Relaxed structures: Cd3Hg3S4Se2

In Cd3Hg3S4Se2, one Se atom in 6 (next to 4 Cd) was replaced by P, As or I. All runs used one cell of 36 atoms, in which the atoms and the lattice relaxed.

Cd3Hg3S4Se2 (P3m1), relaxed in r2SCAN (VASP):
{"group": "P3m1", "cell": {"a": 4.242, "c": 20.756}, "sites": [["Cd", "1a", 0, 0, 0.169], ["Cd", "1a", 0, 0, 0.4933], ["Cd", "1b", "1/3", "2/3", 0.668], ["Hg", "1a", 0, 0, 0.8305], ["Hg", "1b", "1/3", "2/3", 0.0083], ["Hg", "1b", "1/3", "2/3", 0.332], ["S", "1a", 0, 0, 0.2924], ["S", "1b", "1/3", "2/3", 0.132], ["S", "1b", "1/3", "2/3", 0.4563], ["S", "1b", "1/3", "2/3", 0.791], ["Se", "1a", 0, 0, 0.6218], ["Se", "1a", 0, 0, 0.9596]]}

Cd3Hg3S4Se2 (P3m1), relaxed in PBEsol (VASP):
{"group": "P3m1", "cell": {"a": 4.205, "c": 20.613}, "sites": [["Cd", "1a", 0, 0, 0.5068], ["Cd", "1a", 0, 0, 0.8304], ["Cd", "1c", "2/3", "1/3", 0.3319], ["Hg", "1a", 0, 0, 0.1704], ["Hg", "1c", "2/3", "1/3", 0.668], ["Hg", "1c", "2/3", "1/3", 0.9912], ["S", "1a", 0, 0, 0.7075], ["S", "1c", "2/3", "1/3", 0.2088], ["S", "1c", "2/3", "1/3", 0.5439], ["S", "1c", "2/3", "1/3", 0.8681], ["Se", "1a", 0, 0, 0.0408], ["Se", "1a", 0, 0, 0.3783]]}

P substituting for Se (next to 4 Cd) in Cd3Hg3S4Se2 (P3m1), 1 in 6, spin-polarized, relaxed in r2SCAN (VASP):
{"group": "P31m", "cell": {"a": 7.306, "c": 20.83}, "sites": [["Cd", "1a", 0, 0, 0.17], ["Cd", "1a", 0, 0, 0.5004], ["Cd", "2b", "1/3", "2/3", 0.1702], ["Cd", "2b", "1/3", "2/3", 0.4944], ["Cd", "3c", 0, 0.684, 0.6656], ["Hg", "1a", 0, 0, 0.8292], ["Hg", "2b", "1/3", "2/3", 0.828], ["Hg", "3c", 0, 0.6659, 0.0088], ["Hg", "3c", 0, 0.6668, 0.3341], ["P", "1a", 0, 0, 0.6209], ["S", "1a", 0, 0, 0.292], ["S", "2b", "1/3", "2/3", 0.2922], ["S", "3c", 0, 0.6666, 0.1312], ["S", "3c", 0, 0.6666, 0.7899], ["S", "3c", 0, 0.6675, 0.4566], ["Se", "1a", 0, 0, 0.9588], ["Se", "2b", "1/3", "2/3", 0.6233], ["Se", "2b", "1/3", "2/3", 0.9581]]}

P substituting for Se (next to 4 Cd) in Cd3Hg3S4Se2 (P3m1), 1 in 6, spin-polarized, relaxed in PBEsol (VASP):
{"group": "P31m", "cell": {"a": 7.246, "c": 20.656}, "sites": [["Cd", "1a", 0, 0, 0.1703], ["Cd", "1a", 0, 0, 0.5003], ["Cd", "2b", "1/3", "2/3", 0.1704], ["Cd", "2b", "1/3", "2/3", 0.4947], ["Cd", "3c", 0, 0.6838, 0.6654], ["Hg", "1a", 0, 0, 0.8285], ["Hg", "2b", "1/3", "2/3", 0.8275], ["Hg", "3c", 0, 0.666, 0.0089], ["Hg", "3c", 0, 0.6667, 0.334], ["P", "1a", 0, 0, 0.621], ["S", "1a", 0, 0, 0.2923], ["S", "2b", "1/3", "2/3", 0.2924], ["S", "3c", 0, 0.6666, 0.1313], ["S", "3c", 0, 0.6667, 0.7899], ["S", "3c", 0, 0.6676, 0.4567], ["Se", "1a", 0, 0, 0.9586], ["Se", "2b", "1/3", "2/3", 0.6234], ["Se", "2b", "1/3", "2/3", 0.9579]]}

As substituting for Se (next to 4 Cd) in Cd3Hg3S4Se2 (P3m1), 1 in 6, spin-polarized, relaxed in r2SCAN (VASP):
{"group": "P31m", "cell": {"a": 7.319, "c": 20.883}, "sites": [["As", "1a", 0, 0, 0.6199], ["Cd", "1a", 0, 0, 0.1703], ["Cd", "1a", 0, 0, 0.4957], ["Cd", "2b", "1/3", "2/3", 0.1691], ["Cd", "2b", "1/3", "2/3", 0.4934], ["Cd", "3c", 0, 0.6753, 0.6682], ["Hg", "1a", 0, 0, 0.8279], ["Hg", "2b", "1/3", "2/3", 0.8317], ["Hg", "3c", 0, 0.6655, 0.3326], ["Hg", "3c", 0, 0.6693, 0.009], ["S", "1a", 0, 0, 0.2922], ["S", "2b", "1/3", "2/3", 0.2911], ["S", "3c", 0, 0.6644, 0.7913], ["S", "3c", 0, 0.6657, 0.4552], ["S", "3c", 0, 0.6674, 0.1313], ["Se", "1a", 0, 0, 0.9577], ["Se", "2b", "1/3", "2/3", 0.6224], ["Se", "2b", "1/3", "2/3", 0.96]]}

As substituting for Se (next to 4 Cd) in Cd3Hg3S4Se2 (P3m1), 1 in 6, spin-polarized, relaxed in PBEsol (VASP):
{"group": "P31m", "cell": {"a": 7.256, "c": 20.735}, "sites": [["As", "1a", 0, 0, 0.6195], ["Cd", "1a", 0, 0, 0.1706], ["Cd", "1a", 0, 0, 0.495], ["Cd", "2b", "1/3", "2/3", 0.1695], ["Cd", "2b", "1/3", "2/3", 0.4934], ["Cd", "3c", 0, 0.6752, 0.6686], ["Hg", "1a", 0, 0, 0.8284], ["Hg", "2b", "1/3", "2/3", 0.8308], ["Hg", "3c", 0, 0.6655, 0.3324], ["Hg", "3c", 0, 0.6683, 0.0094], ["S", "1a", 0, 0, 0.2924], ["S", "2b", "1/3", "2/3", 0.2913], ["S", "3c", 0, 0.665, 0.7914], ["S", "3c", 0, 0.6658, 0.4551], ["S", "3c", 0, 0.6673, 0.1314], ["Se", "1a", 0, 0, 0.958], ["Se", "2b", "1/3", "2/3", 0.6223], ["Se", "2b", "1/3", "2/3", 0.9596]]}

I substituting for Se (next to 4 Cd) in Cd3Hg3S4Se2 (P3m1), 1 in 6, relaxed in r2SCAN (VASP):
{"group": "P31m", "cell": {"a": 7.41, "c": 20.918}, "sites": [["Cd", "1a", 0, 0, 0.1709], ["Cd", "1a", 0, 0, 0.4723], ["Cd", "2b", "1/3", "2/3", 0.1678], ["Cd", "2b", "1/3", "2/3", 0.4875], ["Cd", "3c", 0, 0.6241, 0.6759], ["Hg", "1a", 0, 0, 0.8293], ["Hg", "2b", "1/3", "2/3", 0.838], ["Hg", "3c", 0, 0.6633, 0.3256], ["Hg", "3c", 0, 0.6727, 0.0102], ["I", "1a", 0, 0, 0.621], ["S", "1a", 0, 0, 0.2947], ["S", "2b", "1/3", "2/3", 0.2915], ["S", "3c", 0, 0.6624, 0.7939], ["S", "3c", 0, 0.6634, 0.4537], ["S", "3c", 0, 0.6683, 0.1339], ["Se", "1a", 0, 0, 0.9587], ["Se", "2b", "1/3", "2/3", 0.6182], ["Se", "2b", "1/3", "2/3", 0.9646]]}

I substituting for Se (next to 4 Cd) in Cd3Hg3S4Se2 (P3m1), 1 in 6, relaxed in PBEsol (VASP):
{"group": "P31m", "cell": {"a": 7.349, "c": 20.704}, "sites": [["Cd", "1a", 0, 0, 0.1707], ["Cd", "1a", 0, 0, 0.4726], ["Cd", "2b", "1/3", "2/3", 0.168], ["Cd", "2b", "1/3", "2/3", 0.487], ["Cd", "3c", 0, 0.627, 0.6757], ["Hg", "1a", 0, 0, 0.8297], ["Hg", "2b", "1/3", "2/3", 0.837], ["Hg", "3c", 0, 0.6637, 0.3263], ["Hg", "3c", 0, 0.6715, 0.0102], ["I", "1a", 0, 0, 0.621], ["S", "1a", 0, 0, 0.2943], ["S", "2b", "1/3", "2/3", 0.2916], ["S", "3c", 0, 0.6631, 0.7946], ["S", "3c", 0, 0.6633, 0.4537], ["S", "3c", 0, 0.6681, 0.1337], ["Se", "1a", 0, 0, 0.9591], ["Se", "2b", "1/3", "2/3", 0.6183], ["Se", "2b", "1/3", "2/3", 0.9642]]}
